Relaxed structures: SnCr2Te4

One point defect at a time was put into SnCr2Te4: Te-on-Cr antisite; Sn vacancy; Te vacancy. The perfect cell has 28 atoms. Its lattice was held, and the atoms relaxed.

SnCr2Te4 (I41/amd), spin-polarized, relaxed in r2SCAN:
{"group": "I4_1/amd", "origin": 2, "cell": {"a": 8.447, "c": 11.945}, "sites": [["Cr", "8c", 0, 0, 0], ["Sn", "4b", 0, 0.25, 0.375], ["Te", "16h", 0, 0.0354, 0.7671]]}

SnCr2Te4 (I41/amd), spin-polarized, relaxed in PBEsol:
{"group": "I4_1/amd", "origin": 2, "cell": {"a": 8.29, "c": 11.724}, "sites": [["Cr", "8c", 0, 0, 0], ["Sn", "4b", 0, 0.25, 0.375], ["Te", "16h", 0, 0.0376, 0.7689]]}

A neutral Te-on-Cr antisite in SnCr2Te4 (I41/amd), 28-atom cell, spin-polarized, relaxed in r2SCAN:
28
Lattice="0 5.9727 -5.9727 0 5.9727 5.9727 11.9455 0 0" pbc="T T T"
Te 7.164 4.934 -4.324
Te 4.061 4.142 -1.832
Cr 1.332 4.155 -1.819
Te 1.271 6.936 -1.579
Cr 10.523 7.459 -1.487
Te 10.469 4.544 -1.43
Te 7.164 1.65 -1.04
Te 7.879 8.067 -1.026
Sn 6.154 5.81 -0.164
Sn 0.228 0.147 0.146
Te 1.271 4.395 0.962
Te 4.033 1.162 1.16
Cr 1.657 7.135 1.161
Te 10.891 7.181 1.207
Te 1.717 9.91 1.386
Cr 4.425 10.351 1.427
Cr 10.523 4.487 1.485
Te 4.453 7.502 1.528
Te 10.087 1.731 1.729
Te 7.121 1.991 1.99
Te 7.879 4.948 2.093
Sn 8.815 8.784 2.81
Sn 2.847 3.043 3.042
Te 1.717 7.36 3.936
Te 10.517 4.417 4.416
Cr 4.425 7.401 4.377
Te 4.909 4.686 4.685
Cr 7.67 4.887 4.886

A neutral Te-on-Cr antisite in SnCr2Te4 (I41/amd), 28-atom cell, spin-polarized, relaxed in PBEsol:
28
Lattice="0 5.8621 -5.8621 0 5.8621 5.8621 11.7243 0 0" pbc="T T T"
Te 6.96 4.914 -4.224
Te 3.991 4.038 -1.825
Cr 1.308 4.094 -1.769
Te 1.273 6.833 -1.561
Cr 10.354 7.356 -1.486
Te 10.298 4.523 -1.341
Te 7.789 7.967 -0.958
Te 6.96 1.64 -0.949
Sn 6.108 5.632 -0.232
Sn 0.325 0.225 0.224
Te 3.675 0.944 0.943
Te 1.273 4.302 0.969
Cr 1.633 6.975 1.112
Te 10.684 7.033 1.17
Te 1.672 9.656 1.395
Cr 4.328 10.095 1.368
Cr 10.354 4.377 1.492
Te 4.362 7.322 1.459
Te 9.92 1.709 1.708
Te 6.778 2.098 2.097
Te 7.789 4.906 2.103
Sn 8.598 8.645 2.782
Sn 2.984 2.919 2.918
Te 1.672 7.258 3.792
Cr 4.328 7.231 4.232
Te 10.347 4.327 4.325
Te 4.875 4.584 4.583
Cr 7.578 4.845 4.844

A neutral Sn vacancy in SnCr2Te4 (I41/amd), 28-atom cell, spin-polarized, relaxed in r2SCAN:
{"group": "P-4m2", "cell": {"a": 8.447, "c": 11.945}, "sites": [["Cr", "4j", 0, 0.2521, 0.6308], ["Cr", "4k", 0.2372, 0.5, 0.8736], ["Sn", "1c", 0.5, 0.5, 0.5], ["Sn", "2g", 0, 0.5, 0.2462], ["Te", "4j", 0, 0.2162, 0.3918], ["Te", "4j", 0, 0.2769, 0.8622], ["Te", "4k", 0.2122, 0.5, 0.6443], ["Te", "4k", 0.2846, 0.5, 0.1073]]}

A neutral Sn vacancy in SnCr2Te4 (I41/amd), 28-atom cell, spin-polarized, relaxed in PBEsol:
{"group": "P-4m2", "cell": {"a": 8.29, "c": 11.724}, "sites": [["Cr", "4j", 0, 0.2512, 0.6308], ["Cr", "4k", 0.2389, 0.5, 0.8746], ["Sn", "1c", 0.5, 0.5, 0.5], ["Sn", "2g", 0, 0.5, 0.2473], ["Te", "4j", 0, 0.2133, 0.3944], ["Te", "4j", 0, 0.2778, 0.8621], ["Te", "4k", 0.2098, 0.5, 0.646], ["Te", "4k", 0.2884, 0.5, 0.1061]]}

A neutral Te vacancy in SnCr2Te4 (I41/amd), 28-atom cell, spin-polarized, relaxed in r2SCAN:
27
Lattice="0 5.9727 -5.9727 0 5.9727 5.9727 11.9455 0 0" pbc="T T T"
Te 7.222 4.829 -4.573
Cr 4.426 4.538 -4.459
Te 4.22 4.274 -1.699
Cr 1.457 4.39 -1.583
Te 7.842 7.872 -1.558
Te 10.619 4.424 -1.548
Cr 10.517 7.241 -1.529
Cr 4.426 1.514 -1.434
Te 1.329 7.183 -1.285
Te 7.222 1.4 -1.143
Sn 6.09 6.01 0.038
Te 1.329 4.688 1.21
Te 10.769 7.192 1.219
Cr 10.517 4.444 1.269
Te 4.721 1.373 1.373
Cr 1.557 7.473 1.5
Cr 7.553 1.636 1.636
Te 1.636 10.323 1.612
Te 10.4 1.717 1.717
Te 4.338 7.714 1.741
Te 7.842 4.415 1.899
Sn 8.86 8.784 2.811
Sn 2.904 2.989 2.989
Te 1.636 7.585 4.35
Cr 7.357 4.613 4.613
Te 4.542 4.696 4.696
Sn 11.653 5.775 5.775

A neutral Te vacancy in SnCr2Te4 (I41/amd), 28-atom cell, spin-polarized, relaxed in PBEsol:
27
Lattice="0 5.8621 -5.8621 0 5.8621 5.8621 11.7243 0 0" pbc="T T T"
Cr 4.355 4.489 -4.361
Te 7.075 4.85 -4.393
Te 4.086 4.187 -1.676
Cr 1.382 4.222 -1.64
Te 10.38 4.325 -1.537
Cr 10.325 7.049 -1.518
Te 7.74 7.825 -1.454
Cr 4.355 1.501 -1.373
Te 1.282 6.932 -1.342
Te 7.075 1.469 -1.013
Sn 6.004 5.9 0.038
Te 1.282 4.521 1.07
Cr 10.325 4.344 1.187
Te 10.623 7.02 1.158
Te 4.595 1.379 1.379
Cr 1.565 7.244 1.382
Te 1.611 10.038 1.5
Cr 7.372 1.694 1.694
Te 10.153 1.68 1.68
Te 4.28 7.589 1.727
Te 7.74 4.408 1.963
Sn 8.609 8.544 2.682
Sn 2.842 3.016 3.016
Te 1.611 7.362 4.176
Cr 7.325 4.646 4.646
Te 4.623 4.685 4.685
Sn 11.351 5.599 5.599
